Relaxed structures: VWP2

In VWP2, a fraction x of the W atoms was replaced by Re. Every composition used one cell of 12 atoms with 3 of these sites, and the atoms and the lattice relaxed.

VWP2 (P-3m1), relaxed in SOGGA (VASP):
{"group": "P-3m1", "cell": {"a": 3.123, "c": 6.344}, "sites": [["P", "2d", "1/3", "2/3", 0.2395], ["V", "1a", 0, 0, 0], ["W", "1b", 0, 0, 0.5]]}

V3ReW2P6 (P-31m), relaxed in PBEsol (our DFT code):
{"group": "P-31m", "cell": {"a": 5.429, "c": 6.308}, "sites": [["P", "6k", 0, 0.3328, 0.2401], ["Re", "1b", 0, 0, 0.5], ["V", "1a", 0, 0, 0], ["V", "2c", "1/3", "2/3", 0], ["W", "2d", "1/3", "2/3", 0.5]]}

V3ReW2P6 (P-31m), relaxed in SOGGA (VASP):
{"group": "P-31m", "cell": {"a": 5.401, "c": 6.314}, "sites": [["P", "6k", 0, 0.3331, 0.2398], ["Re", "1b", 0, 0, 0.5], ["V", "1a", 0, 0, 0], ["V", "2c", "1/3", "2/3", 0], ["W", "2d", "1/3", "2/3", 0.5]]}

V3ReW2P6 (P-31m), relaxed in r2SCAN+SOC (our DFT code):
{"group": "P-31m", "cell": {"a": 5.49, "c": 6.294}, "sites": [["P", "6k", 0, 0.3329, 0.759], ["Re", "1b", 0, 0, 0.5], ["V", "1a", 0, 0, 0], ["V", "2c", "1/3", "2/3", 0], ["W", "2d", "1/3", "2/3", 0.5]]}

V3ReW2P6 (P-31m), relaxed in HSE06 (our DFT code):
{"group": "P-31m", "cell": {"a": 5.426, "c": 6.298}, "sites": [["P", "6k", 0, 0.333, 0.7601], ["Re", "1b", 0, 0, 0.5], ["V", "1a", 0, 0, 0], ["V", "2c", "1/3", "2/3", 0], ["W", "2d", "1/3", "2/3", 0.5]]}

V3Re2WP6 (P-31m), relaxed in PBEsol (our DFT code):
{"group": "P-31m", "cell": {"a": 5.428, "c": 6.269}, "sites": [["P", "6k", 0, 0.3343, 0.2408], ["Re", "2d", "1/3", "2/3", 0.5], ["V", "1a", 0, 0, 0], ["V", "2c", "1/3", "2/3", 0], ["W", "1b", 0, 0, 0.5]]}

V3Re2WP6 (P-31m), relaxed in SOGGA (VASP):
{"group": "P-31m", "cell": {"a": 5.401, "c": 6.275}, "sites": [["P", "6k", 0, 0.3341, 0.2404], ["Re", "2d", "1/3", "2/3", 0.5], ["V", "1a", 0, 0, 0], ["V", "2c", "1/3", "2/3", 0], ["W", "1b", 0, 0, 0.5]]}

V3Re2WP6 (P-31m), relaxed in r2SCAN+SOC (our DFT code):
{"group": "P-31m", "cell": {"a": 5.49, "c": 6.254}, "sites": [["P", "6k", 0, 0.3343, 0.2418], ["Re", "2d", "1/3", "2/3", 0.5], ["V", "1a", 0, 0, 0], ["V", "2c", "1/3", "2/3", 0], ["W", "1b", 0, 0, 0.5]]}

VReP2 (P-3m1), relaxed in SOGGA (VASP):
{"group": "P-3m1", "cell": {"a": 3.116, "c": 6.245}, "sites": [["P", "2d", "1/3", "2/3", 0.24], ["Re", "1b", 0, 0, 0.5], ["V", "1a", 0, 0, 0]]}
